Crystal record: LaGaOSe2 (Pbcm)

LaGaOSe2 was modelled from LaGaOS2 (Pbcm) by replacing S by Se.

r2SCAN: meta-GGA DFT, gave the structure
HSE06: hybrid DFT, relaxed for itself
PBEsol: plane-wave DFT, relaxed for itself

Computing times, on virtual CPUs of a shared AMD EPYC server
Method | k-points | One run
r2SCAN | 4×2×4 | 77 s on 1 CPU
PBEsol | 4×2×4 | 46 s on 1 CPU
r2SCAN+D3(BJ)-ATM | 4×2×4 | 34 s on 2 CPUs
HSE12s+SOC | 3×2×3 | 2.2 min on 16 CPUs
HSE06 | 3×2×3 | 85 s on 2 CPUs
One run is the wall time to compute the 20-atom cell from scratch, at fixed geometry with those k-points, plus any analysis of its bands, orbitals and charges, which differs between methods. Semilocal runs correct the energies, forces and stresses of HSE12s+SOC and HSE06 for a coarse k-mesh, and a single run's time leaves them out.

The HSE06 k-mesh is coarse, which can put its gap about 0.05 eV off.

The crystal is orthorhombic (Pbcm). Its primitive cell in fractional coordinates:
a, b, c = 6.041, 11.896, 5.684 Å; α, β, γ = 90°, 90°, 90°
O 0.3749 0.25 0
O 0.6251 0.75 0
O 0.6251 0.75 0.5
O 0.3749 0.25 0.5
Se 0.0997 0.8444 0.25
Se 0.9003 0.1556 0.75
Se 0.0997 0.6556 0.75
Se 0.9003 0.3444 0.25
Se 0.3377 0.509 0.25
Se 0.6623 0.491 0.75
Se 0.3377 0.991 0.75
Se 0.6623 0.009 0.25
Ga 0.4867 0.8297 0.25
Ga 0.5133 0.1703 0.75
Ga 0.4867 0.6703 0.75
Ga 0.5133 0.3297 0.25
La 0.1598 0.1084 0.25
La 0.8402 0.8916 0.75
La 0.1598 0.3916 0.75
La 0.8402 0.6084 0.25

Property | r2SCAN | HSE06 | PBEsol
Band gap (eV) | 1.93 | 2.52 | 1.46
Formation energy (eV/atom) | −2.031 | −1.958 | −1.825
Volume per atom (Å³) | 20.42 | 20.29 | 19.72
Mean static permittivity | 20.9 | n/a | 21.5
Bulk modulus (GPa) | n/a | 74 | 76

In r2SCAN the gap is direct; the valence edge is mainly Se p; the conduction edge is mainly La d and La f.

At 0 K, r2SCAN finds no imaginary vibration at the zone centre.